Relaxed structures from a DFT study of interstitial K in ZrSiO4 (I41/amd)

They can include metastable forms and reference structures, such as a clean host or a free molecule. Learned potentials proposed many of the starting structures, and made any amorphous part.

A periodic cell (KO168Si42Zr42, charge -1), relaxed in r2SCAN:
253
Lattice="-13.2452 0 5.988 -6.6226 -13.2452 0 3.3113 3.3113 14.9701" pbc="T T T"
O -4.519 -8.241 0.308
Si -3.421 -4.985 0.862
O -6.625 -12.797 1.163
O -6.601 -10.362 1.168
O -9.918 -12.794 1.817
O -3.446 -6.199 1.926
O -3.382 -3.737 1.889
Si -6.616 -11.581 2.238
Si -6.641 -4.963 2.269
Zr -3.315 -1.642 2.262
O -7.813 -8.308 2.675
O -5.385 -8.294 2.68
O -5.391 -1.651 2.697
O -1.238 -1.641 2.674
O -12.016 -11.588 3.313
O -7.831 -11.583 3.317
O -5.42 -4.95 3.349
O -7.816 -4.995 3.39
Zr -9.923 -11.57 3.732
Si -6.603 -8.289 3.75
Zr -9.903 -4.962 3.771
Zr -3.335 -4.966 3.787
Si -6.611 -1.637 3.76
O -9.92 -9.494 4.171
O -9.914 -7.052 4.171
O -3.302 -7.062 4.205
O -9.939 -2.867 4.187
O -3.314 -2.866 4.193
O -3.319 -0.421 4.17
O -13.336 -7.058 4.739
O -13.197 -9.508 4.823
O -6.611 -9.506 4.825
O -6.603 -7.073 4.827
O -6.634 -2.862 4.826
O -6.606 -0.423 4.836
O -0.009 -0.436 4.814
Zr -13.233 -11.583 5.246
Zr -6.616 -11.593 5.238
Si -9.929 -8.273 5.237
Zr -6.627 -4.969 5.249
Zr -13.369 -4.897 5.195
Si -9.939 -1.64 5.243
Si -3.321 -1.638 5.244
O -11.169 -4.958 5.641
O -17.767 -11.583 5.654
O -15.329 -11.576 5.655
O -11.146 -11.582 5.66
O -8.704 -11.589 5.666
O -8.722 -4.97 5.68
O -4.533 -4.96 5.685
O -2.091 -4.971 5.684
O -15.419 -5.085 5.873
O -15.338 -8.28 6.321
O -11.155 -8.262 6.301
O -8.712 -8.277 6.314
O -4.521 -8.302 6.325
O -11.14 -1.606 6.335
O -8.712 -1.645 6.306
O -4.54 -1.644 6.318
O -2.101 -1.64 6.309
Si -16.55 -11.578 6.726
Si -9.929 -11.583 6.732
Zr -6.616 -8.286 6.739
Zr -13.249 -8.249 6.719
Si -9.972 -4.964 6.721
Zr -13.244 -1.641 6.735
Zr -6.633 -1.648 6.739
Si -3.311 -4.97 6.753
O -13.243 -10.354 7.16
O -6.612 -10.377 7.165
O -13.252 -6.197 7.161
O -6.62 -6.192 7.162
O -13.295 -3.731 7.171
O -6.625 -3.744 7.162
O -6.62 0.448 7.164
O 0.025 0.432 7.162
O -16.56 -10.363 7.802
O -9.929 -10.363 7.801
O -9.954 -6.183 7.801
O -3.319 -6.193 7.815
O -9.953 -3.743 7.792
O -3.308 -3.746 7.819
O -9.921 0.45 7.799
O -3.32 0.445 7.806
Si -13.242 -11.572 8.231
Zr -16.553 -8.279 8.25
Zr -9.936 -8.277 8.225
Zr -3.301 -8.293 8.241
Si -13.28 -4.969 8.217
Si -6.627 -4.968 8.227
Zr -9.951 -1.647 8.213
Zr -3.341 -1.644 8.231
Si 0.013 1.649 8.237
O -7.863 -1.651 8.649
O -1.263 -1.585 8.612
O -14.466 -8.267 8.659
O -12.025 -8.271 8.652
O -7.84 -8.284 8.651
O -5.398 -8.289 8.655
O -12.042 -1.65 8.654
O -5.424 -1.652 8.651
O -18.643 -11.589 9.299
O -14.465 -11.575 9.298
O -12.021 -11.575 9.302
O -14.494 -4.982 9.304
O -12.053 -4.962 9.287
O -7.853 -4.968 9.286
O -5.406 -4.968 9.298
O 1.23 1.642 9.313
O -1.214 1.655 9.3
Zr -16.553 -11.584 9.718
Zr -9.929 -11.584 9.727
Si -13.242 -8.27 9.725
Si -6.62 -8.287 9.723
Zr -9.953 -4.975 9.694
Zr -3.317 -4.971 9.727
Si -13.261 -1.653 9.726
Si -6.645 -1.651 9.722
Si -0.103 -1.638 9.735
O -9.931 -9.496 10.142
O -9.933 -7.065 10.139
O -3.308 -7.07 10.147
O -9.986 -2.885 10.117
O -9.979 -0.433 10.123
O -16.545 -9.5 10.158
O -3.316 -2.871 10.158
O -3.329 -0.434 10.153
O -13.24 -9.487 10.798
O -6.616 -9.505 10.795
O -13.248 -7.054 10.802
O -6.621 -7.059 10.783
O -13.267 -2.876 10.795
O -6.637 -2.883 10.772
O -6.636 -0.419 10.775
O -0.041 -0.427 10.812
Zr -13.238 -11.577 11.221
Si -16.547 -8.29 11.242
Si -9.926 -8.28 11.216
Si -3.299 -8.29 11.22
Zr -13.257 -4.966 11.21
Zr -6.63 -4.964 11.209
Si -9.98 -1.662 11.178
Si -3.32 -1.65 11.237
Zr 0.005 1.645 11.239
O -17.773 -11.572 11.636
O -15.335 -11.592 11.638
O -11.168 -5.006 11.607
O -8.723 -4.99 11.613
O -4.533 -4.965 11.64
O -2.11 -4.985 11.647
O -4.522 1.672 11.645
O -2.098 1.671 11.634
O 2.099 1.634 11.669
O -8.746 -1.669 12.211
O -15.328 -8.288 12.313
O -11.144 -8.283 12.29
O -8.703 -8.278 12.284
O -4.521 -8.271 12.287
O -11.189 -1.664 12.268
O -4.556 -1.656 12.289
O -2.146 -1.616 12.344
Si -16.555 -11.584 12.709
Zr -13.235 -8.266 12.721
Zr -6.607 -8.266 12.706
Si -9.948 -5.002 12.67
Si -3.325 -4.962 12.726
Zr -13.267 -1.656 12.728
Zr -6.622 -1.636 12.697
Si -3.305 1.654 12.722
Zr -0.067 -1.548 12.922
O -13.261 -10.341 13.143
O -6.59 -6.189 13.112
O -6.609 -3.759 13.119
O -13.266 -3.741 13.143
O -6.564 0.485 13.099
O -6.604 -10.324 13.158
O -13.204 -6.176 13.154
O -0.178 0.521 13.191
O -9.974 -3.779 13.717
O -16.54 -10.382 13.8
O -9.908 -10.366 13.786
O -9.918 -6.209 13.763
O -3.3 -6.183 13.79
O -3.32 -3.741 13.793
O -9.962 0.431 13.759
O -3.328 0.451 13.813
Zr -9.913 -1.673 14.112
Zr -9.915 -8.305 14.209
Zr -3.304 -8.27 14.213
Si -13.224 -4.953 14.224
Si -6.566 -4.975 14.19
Zr -3.414 -1.645 14.243
Si -6.602 1.673 14.204
Si -0.033 1.726 14.25
O -7.781 -1.538 14.406
O -14.453 -8.274 14.642
O -12.009 -8.271 14.643
O -7.825 -8.265 14.635
O -5.39 -8.258 14.639
O -12.051 -1.721 14.712
O -5.455 -1.634 14.656
O -1.303 -1.629 14.731
O -14.463 -5.017 15.278
O -7.781 -5.037 15.257
O -5.352 -4.993 15.262
O -12.004 -4.891 15.305
O -7.82 1.6 15.28
O -5.377 1.743 15.264
O -1.23 1.732 15.341
O 1.211 1.652 15.286
Zr -9.837 -5.024 15.631
Si -13.232 -8.284 15.709
Si -6.607 -8.261 15.714
Zr -3.289 -4.958 15.72
Zr -9.926 1.607 15.712
Zr -3.317 1.657 15.737
Si -6.731 -1.569 15.786
O -9.394 -2.908 15.882
O -16.536 -9.516 16.143
O -9.919 -9.497 16.136
O -9.89 -7.079 16.112
O -9.863 -0.502 16.065
O -3.328 -2.874 16.17
O -3.335 -0.421 16.182
O -13.501 -2.894 16.744
Si -8.771 -1.566 16.716
O -13.236 -9.49 16.788
O -13.242 -7.061 16.78
O -6.6 -7.051 16.792
O -6.396 -2.914 16.772
O -6.218 -0.335 16.813
Si -9.919 -8.281 17.208
Zr -13.305 -5.006 17.207
Zr -6.576 -4.931 17.204
K -11.195 -2.727 17.206
Zr -6.575 1.648 17.212
O -11.125 -5.11 17.604
O -8.691 -4.96 17.617
O -8.698 1.606 17.615
O -4.506 1.734 17.656
O -15.323 -8.27 18.278
O -11.142 -8.266 18.277
O -8.774 -1.716 18.336
Zr -13.237 -8.28 18.706
Si -9.911 -5.013 18.692
O -11.376 -1.136 18.717
Si -9.906 1.652 18.708
O -13.257 -6.179 19.134
O -13.185 -3.738 19.105
O -6.625 2.886 19.139
O -9.927 2.907 19.749
O -9.792 0.517 19.857
Si -13.227 -4.945 20.198

A periodic cell (KO168Si42Zr42, atomic moments summing to 0.8 μB), relaxed in r2SCAN:
253
Lattice="-13.2452 0 5.988 -6.6226 -13.2452 0 3.3113 3.3113 14.9701" pbc="T T T"
O -4.519 -8.245 0.319
Si -3.315 -4.94 0.744
O -7.095 -12.759 1.219
O -6.656 -10.342 1.162
O -9.96 -12.803 1.817
O -3.305 -6.152 1.824
O -3.327 -3.73 1.825
Si -6.76 -11.551 2.245
Si -6.624 -4.96 2.249
Zr -3.356 -1.647 2.25
O -7.836 -8.279 2.673
O -5.397 -8.259 2.666
O -1.262 -1.751 2.689
O -5.425 -1.652 2.676
O -12.027 -11.591 3.307
O -7.842 -4.985 3.317
O -5.404 -4.963 3.322
O -7.874 -11.459 3.403
Si -6.613 -8.275 3.742
Zr -9.93 -5 3.725
Zr -9.944 -11.585 3.752
Zr -3.315 -4.946 3.752
Si -6.64 -1.654 3.751
O -9.82 -2.919 4.081
O -9.946 -9.508 4.166
O -9.93 -7.077 4.164
O -3.312 -7.039 4.186
O -3.34 -2.873 4.174
O -3.308 -0.433 4.169
O -13.214 -9.504 4.802
O -6.576 -9.498 4.812
O -13.237 -7.071 4.806
O -6.621 -7.06 4.82
O -6.632 -2.879 4.815
O -6.619 -0.438 4.826
O -0.022 -0.434 4.779
Zr -13.184 -11.594 5.22
Zr -6.618 -11.59 5.237
Si -9.931 -8.294 5.241
Zr -13.246 -5.006 5.232
Zr -6.624 -4.971 5.245
Si -9.905 -1.801 5.238
Si -3.308 -1.653 5.241
O -15.214 -11.456 5.607
O -11.123 -11.592 5.67
O -8.694 -11.603 5.69
O -17.612 -11.259 5.686
O -11.15 -5.002 5.663
O -8.713 -4.986 5.663
O -4.531 -4.967 5.671
O -2.09 -4.953 5.67
O -15.324 -8.258 6.302
O -11.148 -8.298 6.314
O -8.705 -8.303 6.303
O -4.531 -8.255 6.33
O -11.113 -2.129 6.267
O -8.694 -1.701 6.322
O -4.522 -1.651 6.316
O -2.08 -1.664 6.301
Si -16.338 -11.365 6.74
Zr -13.238 -8.305 6.736
Zr -6.62 -8.28 6.739
Si -9.93 -5.01 6.738
Si -3.309 -4.967 6.742
Zr -13.42 -1.826 6.737
Zr -6.601 -1.658 6.748
K -11.544 0.046 6.74
Si -9.91 -11.602 6.753
O -13.225 -10.377 7.172
O -6.609 -10.375 7.158
O -13.24 -6.246 7.165
O -6.622 -6.193 7.164
O -13.285 -3.849 7.155
O -6.614 -3.754 7.166
O -6.597 0.433 7.171
O 0.015 0.432 7.152
O -9.924 -10.382 7.819
O -9.936 -6.235 7.801
O -3.305 -6.186 7.816
O -3.307 -3.748 7.814
O -3.301 0.422 7.815
O -9.604 0.606 7.79
O -16.429 -10.239 7.873
O -9.868 -3.835 7.862
Si -13.22 -11.595 8.246
Zr -9.933 -8.298 8.238
Zr -3.313 -8.275 8.246
Si -13.251 -5.042 8.247
Si -6.615 -4.974 8.237
Zr -9.862 -1.76 8.24
Zr -3.293 -1.662 8.237
Si 0.005 1.65 8.229
Zr -16.547 -8.204 8.26
O -1.206 -1.652 8.649
O -12.055 -1.637 8.591
O -14.458 -8.265 8.673
O -12.019 -8.299 8.669
O -7.841 -8.286 8.655
O -5.401 -8.282 8.669
O -7.793 -1.671 8.661
O -5.37 -1.658 8.667
O -18.661 -11.663 9.168
O -11.998 -11.599 9.31
O -14.468 -5.001 9.318
O -12.023 -5.002 9.304
O -7.828 -4.987 9.317
O -5.393 -4.972 9.306
O -1.214 1.649 9.302
O 1.221 1.656 9.306
O -14.413 -11.55 9.353
Zr -16.522 -11.568 9.71
Si -13.238 -8.281 9.741
Si -6.627 -8.281 9.731
Zr -9.924 -4.999 9.738
Zr -3.304 -4.966 9.734
Si -13.245 -1.666 9.704
Si -6.586 -1.655 9.739
Si 0.012 -1.65 9.722
Zr -3.304 1.647 9.739
O -9.938 -0.44 10.106
O -16.575 -9.484 10.183
O -9.937 -9.51 10.165
O -9.938 -7.073 10.158
O -3.298 -7.06 10.172
O -9.937 -2.886 10.161
O -3.296 -2.874 10.158
O -3.295 -0.438 10.157
O -13.238 -9.493 10.822
O -6.636 -9.5 10.801
O -13.24 -7.061 10.814
O -6.63 -7.062 10.803
O -13.208 -2.877 10.79
O -6.605 -2.876 10.807
O -6.603 -0.433 10.806
O 0.015 -0.429 10.794
Zr -13.239 -11.584 11.237
Si -16.561 -8.264 11.245
Si -9.949 -8.288 11.232
Si -3.3 -8.282 11.244
Zr -13.242 -4.971 11.231
Zr -6.62 -4.967 11.226
Si -3.304 -1.654 11.23
Si -9.933 -1.639 11.207
Zr -0.006 1.661 11.226
O -17.777 -11.598 11.617
O -15.344 -11.592 11.647
O -4.527 -4.948 11.647
O -2.085 -4.948 11.649
O -11.154 -4.973 11.652
O -8.715 -4.969 11.65
O -4.536 1.653 11.654
O -2.098 1.658 11.657
O 2.084 1.695 11.664
O -15.338 -8.266 12.313
O -11.167 -8.277 12.306
O -8.732 -8.277 12.303
O -4.545 -8.284 12.291
O -11.151 -1.633 12.282
O -8.713 -1.637 12.28
O -4.527 -1.648 12.297
O -2.086 -1.645 12.302
Si -16.57 -11.586 12.713
Zr -13.252 -8.278 12.739
Zr -6.656 -8.267 12.716
Si -9.934 -4.964 12.722
Si -3.307 -4.93 12.716
Zr -13.236 -1.658 12.708
Zr -6.619 -1.654 12.719
Zr 0.001 -1.646 12.716
Si -3.321 1.662 12.727
O -6.637 -6.172 13.135
O -13.238 -3.746 13.146
O -6.621 -3.74 13.146
O -0.039 0.443 13.137
O -13.262 -10.37 13.159
O -6.66 -10.361 13.152
O -13.246 -6.186 13.154
O -6.637 0.436 13.157
O -16.575 -10.366 13.789
O -9.963 -10.363 13.794
O -9.939 -6.18 13.797
O -3.321 -6.137 13.794
O -9.934 -3.738 13.786
O -3.306 -3.715 13.791
O -9.946 0.444 13.791
O -3.332 0.444 13.8
Zr -9.955 -8.273 14.223
Zr -3.415 -8.204 14.213
Si -13.242 -4.964 14.221
Si -6.621 -4.96 14.216
Zr -9.931 -1.648 14.207
Zr -3.313 -1.638 14.222
Si -6.646 1.655 14.227
Si -0.081 1.658 14.209
O -5.487 -8.208 14.589
O -12.016 -1.655 14.635
O -7.846 -1.665 14.633
O -5.405 -1.66 14.639
O -1.225 -1.631 14.648
O -14.472 -8.289 14.663
O -12.04 -8.29 14.667
O -7.887 -8.278 14.652
O -14.461 -4.965 15.293
O -12.022 -4.964 15.292
O -7.84 -4.967 15.288
O -5.4 -4.959 15.289
O 1.113 1.624 15.3
O -7.863 1.659 15.303
O -5.431 1.661 15.304
O -1.288 1.666 15.287
Si -13.258 -8.291 15.742
Si -6.66 -8.273 15.712
Zr -9.929 -4.961 15.711
Zr -3.3 -4.941 15.71
Si -6.628 -1.662 15.705
Zr -9.945 1.659 15.726
Zr -3.348 1.667 15.724
O -9.942 -9.495 16.137
O -9.942 -7.051 16.143
O -9.924 -2.869 16.131
O -3.306 -2.862 16.14
O -9.941 -0.43 16.144
O -16.541 -9.5 16.156
O -3.329 -0.423 16.155
O -13.268 -9.503 16.831
O -13.258 -7.064 16.805
O -6.629 -7.058 16.787
O -13.241 -2.867 16.782
O -6.623 -2.88 16.783
O -6.639 -0.439 16.764
Si -9.941 -8.277 17.205
Zr -13.235 -4.955 17.21
Zr -6.615 -4.975 17.208
Si -9.934 -1.656 17.21
Zr -6.64 1.648 17.221
O -11.14 -4.958 17.628
O -8.704 -4.965 17.628
O -8.721 1.629 17.675
O -4.551 1.693 17.652
O -15.348 -8.284 18.335
O -11.156 -8.298 18.271
O -11.155 -1.678 18.278
O -8.714 -1.654 18.285
Zr -13.234 -8.244 18.738
Si -9.922 -4.974 18.701
Si -9.951 1.659 18.739
O -13.202 -6.133 19.095
O -13.247 -3.718 19.132
O -6.702 2.856 19.276
O -10.037 0.398 19.767
O -9.917 2.849 19.852
Si -13.235 -4.938 20.202
O -12.031 -1.652 20.629

A periodic cell (KO64Si16Zr16, charge +1), relaxed in r2SCAN:
97
Lattice="6.6226 -6.6226 5.988 6.6226 6.6226 5.988 -6.6226 -6.6226 5.988" pbc="T T T"
O -1.217 -1.74 2.69
O 1.227 -1.662 2.682
Zr 3.277 1.657 3.737
Si 0.008 -1.69 3.753
O 3.364 -0.425 4.087
O 3.262 -2.88 4.268
O -0.071 -0.441 4.801
O 0.067 -2.875 4.891
Zr -0.103 -5.045 5.194
Si 3.326 -1.56 5.226
O 4.638 -5.139 5.57
O -4.537 -4.953 5.648
O -2.144 -5.033 5.591
O 2.219 -5.187 5.678
O 2.081 1.641 5.662
O 4.528 1.657 5.685
O 4.541 -1.601 6.309
O 2.115 -1.304 6.279
Si 3.528 -5.168 6.708
Si -3.321 -4.972 6.72
Zr 6.627 -1.673 6.714
Zr -0.175 -1.482 6.723
Si 3.302 1.667 6.728
Zr 6.622 4.959 6.729
K 1.646 -3.401 6.978
O -0.039 -6.209 7.128
O 6.638 2.869 7.147
O 6.62 -6.208 7.165
O -0.521 -3.816 7.196
O 6.616 -3.762 7.153
O 6.641 0.429 7.159
O 3.401 -6.289 7.843
O -3.317 -6.2 7.769
O 3.678 -3.893 7.758
O -3.318 -3.755 7.794
O 3.351 0.481 7.845
O 3.285 2.877 7.803
Zr -3.312 -8.283 8.21
Zr 3.312 -8.328 8.241
Si -0.18 -5.026 8.233
Si 6.62 -4.982 8.225
Zr 3.408 -1.531 8.248
Si 6.634 1.655 8.222
O -1.224 -8.292 8.645
O 1.215 -8.288 8.642
O 7.846 -1.678 8.647
O 1.205 -1.641 8.61
O -1.237 -1.564 8.652
O 5.425 -1.635 8.651
O 1.181 -4.883 9.147
O 5.43 -5.009 9.337
O 7.84 -4.977 9.297
O 5.4 1.662 9.292
O 7.822 1.659 9.335
O -1.275 -5.118 9.393
Si -0.003 -8.283 9.717
Zr 3.336 -4.983 9.704
Si 6.642 -1.673 9.719
Si 0.001 -1.644 9.711
Zr 9.937 1.633 9.72
Zr 3.289 1.669 9.722
O 3.298 -2.863 10.078
O 9.947 -2.892 10.145
O 9.927 -0.47 10.112
O 3.31 -0.44 10.142
O 3.301 -9.504 10.164
O 3.258 -7.056 10.154
O -0.012 -9.503 10.789
O 0.034 -7.062 10.79
O -0.036 -2.885 10.758
O 6.623 -2.887 10.78
O 6.622 -0.454 10.782
O 0.052 -0.442 10.793
Zr 0.046 -11.596 11.195
Si 3.253 -8.27 11.212
Zr -0.014 -4.97 11.222
Zr 6.612 -4.951 11.201
Si 3.303 -1.681 11.205
Si 9.937 -1.669 11.213
O 2.079 -4.944 11.602
O 4.512 -4.945 11.64
O 2.061 -8.306 12.297
O 4.472 -8.229 12.285
O 2.085 -1.687 12.276
O 4.528 -1.687 12.268
O 8.715 -1.671 12.282
O 11.158 -1.656 12.286
Si 3.282 -4.955 12.705
Zr 6.625 -1.673 12.708
O 6.571 -6.13 13.124
O 6.636 -3.724 13.124
O 3.267 -6.183 13.771
O 3.278 -3.749 13.801
Zr 3.287 -8.284 14.223
Si 6.606 -4.917 14.208
O 7.838 -4.968 15.261
O 5.391 -4.928 15.259

A periodic cell (KO64Si16Zr16, charge +1), relaxed in r2SCAN:
97
Lattice="6.6226 -6.6226 5.988 6.6226 6.6226 5.988 -6.6226 -6.6226 5.988" pbc="T T T"
O 1.201 -1.83 2.668
O -1.236 -1.724 2.668
Si -0.011 -1.7 3.744
Zr 3.375 1.707 3.747
O 3.258 -0.436 4.074
O 3.345 -2.863 4.164
O -0.013 -0.427 4.757
O 0.003 -2.874 4.85
Zr 0.044 -4.958 5.221
Si 3.298 -1.615 5.216
O 4.489 -4.895 5.604
O -2.001 -4.777 5.561
O 2.095 1.649 5.62
O 2.091 -4.964 5.66
O -4.435 -4.93 5.736
O 4.522 1.644 5.661
O 2.083 -1.629 6.29
O 4.527 -1.587 6.276
Si 3.311 -4.951 6.731
Si -3.095 -4.821 6.713
Zr -0.003 -1.638 6.746
Zr 6.625 -1.62 6.722
Si 3.289 1.656 6.728
Zr 6.488 4.819 6.718
O 6.584 -3.675 7.136
O 6.643 0.43 7.146
O 6.579 2.829 7.129
O 0.004 -6.17 7.163
O 6.127 -6.052 7.2
O 0.001 -3.723 7.182
K -4.969 -6.499 7.478
O 3.308 -6.17 7.804
O -2.82 -6.052 7.767
O -3.27 -3.674 7.832
O 3.31 -3.724 7.785
O 3.286 0.447 7.814
O 3.282 2.882 7.794
Zr -3.176 -8.428 8.246
Zr 3.296 -8.266 8.246
Si 0.001 -4.95 8.236
Zr 3.312 -1.641 8.223
Si 6.621 1.629 8.228
Si 6.407 -4.822 8.255
O -1.181 -8.31 8.662
O 1.236 -8.247 8.652
O -1.215 -1.586 8.693
O 1.229 -1.629 8.677
O 5.401 -1.645 8.653
O 7.842 -1.628 8.659
O 7.746 -4.933 9.231
O 1.221 -4.964 9.305
O 5.399 1.637 9.271
O 7.847 1.671 9.288
O -1.178 -4.896 9.361
O 5.313 -4.774 9.407
Si 0.039 -8.271 9.731
Zr 3.268 -4.957 9.748
Si 6.621 -1.641 9.728
Zr 9.931 1.648 9.739
Zr 3.316 1.673 9.724
Si 0.015 -1.615 9.753
O 3.281 -9.476 10.143
O 3.31 -2.873 10.116
O 3.327 -7.043 10.156
O 9.906 -2.862 10.16
O 3.325 -0.426 10.211
O 9.93 -0.422 10.173
O 0.027 -9.486 10.794
O 0.005 -7.044 10.783
O -0.034 -2.865 10.803
O 6.655 -2.853 10.812
O 6.608 -0.42 10.8
O 0.054 -0.435 10.894
Zr -0.062 -11.538 11.22
Si 3.313 -8.264 11.227
Zr 0.005 -4.974 11.212
Zr 6.614 -4.952 11.236
Si 3.322 -1.7 11.223
Si 9.896 -1.649 11.225
O 2.087 -4.951 11.668
O 4.534 -4.985 11.684
O 2.092 -8.252 12.296
O 4.534 -8.27 12.301
O 2.111 -1.833 12.3
O 4.548 -1.722 12.298
O 11.115 -1.689 12.294
O 8.698 -1.625 12.304
Si 3.314 -4.993 12.728
Zr 6.637 -1.644 12.711
O 6.648 -6.176 13.142
O 6.653 -3.739 13.162
O 3.29 -6.193 13.808
O 3.355 -3.793 13.827
Zr 3.312 -8.24 14.229
Si 6.644 -4.966 14.226
O 5.412 -4.978 15.295
O 7.838 -4.974 15.334

A periodic cell (KO64Si16Zr16, charge +1), relaxed in r2SCAN:
97
Lattice="6.6226 -6.6226 5.988 6.6226 6.6226 5.988 -6.6226 -6.6226 5.988" pbc="T T T"
O 1.216 -1.62 2.61
O -1.225 -1.744 2.676
Si 0.021 -1.654 3.728
Zr 3.334 1.661 3.731
O 3.311 -0.453 4.117
O 3.309 -2.876 4.171
O 0.071 -2.87 4.799
O -0.017 -0.427 4.789
Zr 0.048 -4.962 5.221
Si 3.31 -1.637 5.236
O 4.482 -4.916 5.609
O -1.982 -4.83 5.602
O 2.086 1.627 5.638
O 2.09 -4.985 5.662
O -4.39 -4.672 5.696
O 4.52 1.623 5.672
O 2.094 -1.633 6.309
O 4.535 -1.634 6.301
K -4.929 -6.586 6.749
Si 3.303 -4.97 6.736
Si -3.099 -4.756 6.738
Zr 0.005 -1.651 6.738
Zr 6.633 -1.65 6.742
Si 3.29 1.634 6.738
Zr 6.453 4.795 6.738
O 6.579 -3.736 7.146
O 0.006 -6.18 7.168
O 6.168 -6.144 7.198
O 0.003 -3.732 7.172
O 6.641 0.407 7.15
O 6.572 2.815 7.16
O 3.314 -6.189 7.805
O -3.008 -6.044 7.782
O 3.312 -3.743 7.78
O 3.283 0.429 7.838
O 3.28 2.863 7.804
O -3.175 -3.638 7.873
Si 0.007 -4.957 8.236
Si 6.489 -4.938 8.24
Zr 3.314 -1.659 8.229
Si 6.608 1.597 8.236
Zr -3.226 -8.394 8.268
Zr 3.291 -8.282 8.252
O -1.201 -8.292 8.668
O 1.228 -8.267 8.666
O 1.231 -1.674 8.687
O 7.843 -1.657 8.659
O -1.212 -1.583 8.679
O 5.403 -1.629 8.66
O 7.837 -5.048 9.162
O 1.229 -4.954 9.307
O -1.187 -4.949 9.345
O 5.394 1.608 9.29
O 7.843 1.648 9.285
O 5.377 -4.863 9.393
Si 0.019 -8.261 9.733
Zr 3.299 -4.98 9.732
Si 6.623 -1.656 9.733
Si 0.005 -1.635 9.75
Zr 9.916 1.636 9.732
Zr 3.317 1.676 9.745
O 3.329 -9.467 10.121
O 3.418 -2.902 10.073
O 3.326 -7.05 10.158
O 9.888 -2.885 10.174
O 9.927 -0.437 10.181
O 3.233 -0.442 10.3
O -0.012 -9.481 10.797
O 0.012 -7.052 10.799
O -0.088 -2.882 10.8
O 6.649 -2.877 10.804
O 6.622 -0.437 10.807
O 0.042 -0.441 10.869
Zr -0.112 -11.508 11.198
Si 3.322 -8.273 11.228
Zr -0.003 -4.989 11.213
Zr 6.621 -4.966 11.236
Si 3.34 -1.788 11.225
Si 9.877 -1.672 11.229
O 2.09 -4.965 11.66
O 4.537 -4.968 11.686
O 2.099 -8.273 12.297
O 4.547 -8.276 12.293
O 2.133 -2.108 12.265
O 4.542 -1.701 12.32
O 11.095 -1.708 12.305
O 8.686 -1.639 12.315
Si 3.309 -4.977 12.729
Zr 6.629 -1.647 12.722
O 6.648 -6.186 13.155
O 6.645 -3.745 13.164
O 3.293 -6.19 13.803
O 3.363 -3.797 13.855
Zr 3.317 -8.231 14.244
Si 6.642 -4.97 14.228
O 5.404 -4.972 15.294
O 7.827 -4.969 15.347

A periodic cell (KO64Si16Zr16, charge +1), relaxed in HSE06:
97
Lattice="6.6226 -6.6226 5.988 6.6226 6.6226 5.988 -6.6226 -6.6226 5.988" pbc="T T T"
K 1.608 0.047 2.234
O -1.23 -1.699 2.642
O 1.17 -2.097 2.698
Si -0.033 -1.784 3.743
Zr 3.433 1.74 3.775
O 3.27 -0.445 4.096
O 3.398 -2.881 4.165
O 0.071 -0.446 4.678
O -0.105 -2.898 4.897
Zr 0.01 -4.978 5.241
Si 3.305 -1.636 5.218
O -2.069 -4.864 5.575
O 4.493 -4.95 5.622
O 2.115 1.655 5.606
O 2.085 -4.955 5.659
O 4.528 1.651 5.661
O -4.523 -5.041 5.8
O 2.085 -1.674 6.288
O 4.517 -1.586 6.295
Si 3.303 -4.958 6.734
Si -3.181 -4.932 6.73
Zr -0.001 -1.662 6.74
Zr 6.616 -1.61 6.716
Si 3.293 1.652 6.731
Zr 6.534 4.841 6.698
O 6.488 -3.639 7.095
O 6.572 2.82 7.097
O -0.002 -6.186 7.16
O 6.323 -6.035 7.181
O 0 -3.746 7.187
O 6.642 0.434 7.15
O 3.304 -6.179 7.805
O -2.869 -6.134 7.777
O -3.268 -3.736 7.831
O 3.308 -3.735 7.801
O 3.287 0.441 7.809
O 3.292 2.873 7.8
Zr -3.135 -8.455 8.238
Zr 3.302 -8.269 8.236
Si 0.01 -4.971 8.234
Si 6.408 -4.754 8.233
Zr 3.305 -1.651 8.232
Si 6.626 1.644 8.228
O -1.159 -8.332 8.647
O 1.246 -8.265 8.639
O 5.389 -1.653 8.662
O -1.218 -1.635 8.665
O 1.213 -1.633 8.655
O 7.832 -1.649 8.658
O 1.219 -4.986 9.313
O 7.693 -4.676 9.28
O 5.402 1.653 9.277
O 7.839 1.657 9.303
O -1.165 -4.916 9.366
O 5.294 -4.831 9.371
Si 0.057 -8.295 9.727
Zr 3.264 -4.964 9.743
Si 0.002 -1.638 9.733
Si 6.612 -1.65 9.729
Zr 9.937 1.632 9.749
Zr 3.316 1.657 9.723
O 3.286 -9.496 10.149
O 3.311 -7.064 10.148
O 3.242 -2.866 10.168
O 9.948 -2.856 10.157
O 3.328 -0.429 10.176
O 9.923 -0.433 10.155
O 0.044 -9.503 10.788
O 0.008 -7.066 10.783
O 0.002 -2.875 10.802
O 6.604 -2.838 10.843
O 6.609 -0.432 10.805
O 0 -0.459 10.859
Zr -0.025 -11.583 11.239
Si 3.311 -8.279 11.226
Zr 0.02 -4.992 11.225
Zr 6.619 -4.945 11.21
Si 3.291 -1.652 11.242
Si 9.916 -1.639 11.226
O 2.098 -4.975 11.668
O 4.535 -5.014 11.664
O 2.095 -8.277 12.304
O 4.528 -8.251 12.303
O 4.532 -1.744 12.299
O 11.132 -1.672 12.294
O 8.71 -1.646 12.296
O 2.102 -1.622 12.367
Si 3.326 -5.026 12.724
Zr 6.647 -1.658 12.709
O 6.649 -6.189 13.115
O 6.653 -3.765 13.148
O 3.294 -6.214 13.814
O 3.364 -3.811 13.805
Zr 3.3 -8.274 14.215
Si 6.645 -4.989 14.22
O 5.418 -5 15.29
O 7.845 -4.994 15.325
